Relaxed structures: Ge5Si7

The amount of Ga in Ge5Si7 was varied, by putting it in place of one Si atom (site 1 of 7) in cells of 24 and 12 atoms. In each cell the atoms and the lattice relaxed.

Ge5Si7 (Cm), relaxed in PBEsol (GPAW):
{"group": "Cm", "cell": {"a": 20.325, "b": 3.92, "c": 6.777, "beta": 109.4}, "sites": [["Ge", "2a", 0.1229, 0.5, 0.6224], ["Ge", "2a", 0.1251, 0, 0.1254], ["Ge", "2a", 0.2503, 0.5, 0.7541], ["Ge", "2a", 0.2933, 0, 0.6232], ["Ge", "2a", 0.4581, 0.5, 0.6247], ["Si", "2a", 0.0812, 0.5, 0.2469], ["Si", "2a", 0.0828, 0, 0.7499], ["Si", "2a", 0.2516, 0, 0.2477], ["Si", "2a", 0.2928, 0.5, 0.1297], ["Si", "2a", 0.4164, 0.5, 0.246], ["Si", "2a", 0.4179, 0, 0.7552], ["Si", "2a", 0.4577, 0, 0.1248]]}

Ga substituting for Si (site 1 of 7) in Ge5Si7 (Cm), 7.14% Ga, relaxed in PBEsol (GPAW):
24
Lattice="-2.2506 -3.8921 6.403 2.2701 -3.9318 -6.4204 10.2086 -1.9812 0.007" pbc="T T T"
Ga 10.254 -5.887 -4.821
Ge 5.657 -5.906 -4.006
Ge 2.306 -3.95 -3.986
Ge 9.083 -3.944 -3.987
Si 9.122 -7.855 -1.591
Si 5.651 -5.879 -1.596
Si 2.29 -3.918 -1.572
Si 9.111 -3.917 -1.593
Si 4.537 -7.836 -0.845
Si 1.154 -5.877 -0.814
Ge 7.949 -5.888 -0.807
Si 4.536 -3.925 -0.822
Si 1.147 -1.964 -0.802
Ge 4.554 -7.805 1.566
Si 1.121 -5.871 1.554
Si 7.958 -5.882 1.607
Ge 4.579 -3.924 1.582
Si 1.151 -1.954 1.572
Ge 3.342 -5.864 2.393
Ge 0.008 -3.913 2.399
Ge 6.843 -3.947 2.434
Si 3.383 -5.857 4.797
Si 0.012 -3.899 4.826
Ge 5.664 -5.877 5.574

Ga substituting for Si (site 1 of 7) in Ge5Si7 (Cm), 14.3% Ga, relaxed in PBEsol (GPAW):
12
Lattice="0 3.9054 0 -2.2561 0 6.4302 10.2525 -1.9527 0.0354" pbc="T T T"
Ge 4.568 0 1.601
Si 1.135 1.953 1.579
Ga 8.031 1.953 1.625
Ge 0.05 0 2.449
Ge 3.368 1.953 2.422
Ge 6.82 0 2.485
Si 3.399 1.953 4.832
Si 0.032 0 4.867
Si 6.887 0 4.873
Si 2.29 0 5.62
Si -1.112 1.953 5.633
Ge 5.692 1.953 5.611
